Relaxed structures: SrPbTi2O6

One point defect at a time was put into SrPbTi2O6: O vacancy (site 2 of 4); O interstitial. The perfect cell has 30 atoms. Its lattice was held, and the atoms relaxed.

SrPbTi2O6 (Amm2), relaxed in PBEsol (Quantum ESPRESSO):
{"group": "Amm2", "cell": {"a": 3.893, "b": 7.777, "c": 8.021}, "sites": [["O", "2b", 0.5, 0, 0.2375], ["O", "2b", 0.5, 0, 0.7532], ["O", "4d", 0, 0.2442, 0.7443], ["O", "4e", 0.5, 0.2339, 0.4916], ["Pb", "2a", 0, 0, 0.949], ["Sr", "2a", 0, 0, 0.4653], ["Ti", "4e", 0.5, 0.2468, 0.2165]]}

A neutral O vacancy (site 2 of 4) in SrPbTi2O6 (Amm2), 30-atom cell, relaxed in PBEsol (Quantum ESPRESSO):
{"group": "C2", "cell": {"a": 11.004, "b": 8.021, "c": 8.697, "beta": 108.38}, "sites": [["O", "2a", 0, 0.9411, 0], ["O", "4c", 0.0719, 0.6727, 0.8569], ["O", "4c", 0.0813, 0.9189, 0.3377], ["O", "4c", 0.0856, 0.4268, 0.3206], ["O", "4c", 0.0909, 0.1727, 0.8164], ["O", "4c", 0.1631, 0.4288, 0.6589], ["O", "4c", 0.1642, 0.9081, 0.6656], ["O", "4c", 0.2419, 0.1729, 0.5137], ["O", "4c", 0.2442, 0.4232, 0.0047], ["Pb", "2b", 0, 0.716, 0.5], ["Pb", "4c", 0.1462, 0.2229, 0.1475], ["Sr", "2b", 0, 0.1973, 0.5], ["Sr", "4c", 0.1675, 0.7046, 0.1693], ["Ti", "4c", 0.0836, 0.9469, 0.8339], ["Ti", "4c", 0.0898, 0.4536, 0.822], ["Ti", "4c", 0.2489, 0.9487, 0.5033]]}

A neutral O interstitial in SrPbTi2O6 (Amm2), 30-atom cell, relaxed in PBEsol (Quantum ESPRESSO):
31
Lattice="3.8926 -3.8885 4.0105 -3.8926 3.8885 4.0105 -3.8926 -7.7771 0" pbc="T T T"
Ti -1.952 -1.952 1.804
Ti -1.959 -5.845 1.903
O -3.87 -5.819 1.953
O -0.023 -5.841 2.002
O 0.012 -2.033 1.98
O -1.901 -0.034 1.958
O -1.972 -7.823 2.062
O -1.942 -3.837 2.35
Pb 0.039 -3.854 3.704
Sr -0.137 -7.729 3.8
Pb -3.812 -3.916 3.766
Sr -0.016 -0.037 3.809
Sr -3.723 0.092 3.775
O -1.994 -5.956 3.937
O -5.851 -2.4 3.876
O 1.946 -6.013 3.998
O 1.955 -1.965 3.967
O -1.951 -1.782 4.003
O -1.896 1.865 3.972
O -5.812 -1.007 4.266
Ti -1.935 -9.722 5.798
Ti -5.833 -5.786 5.804
Ti -1.949 -5.839 5.758
O -1.976 -3.917 5.824
Ti -1.952 -1.994 5.8
O -1.954 -7.825 5.86
O -3.881 -5.881 6.032
O -0.024 -5.877 5.999
O 0.003 -1.963 6.002
O -1.939 -0.027 6.045
Pb -0.143 -0.022 7.704
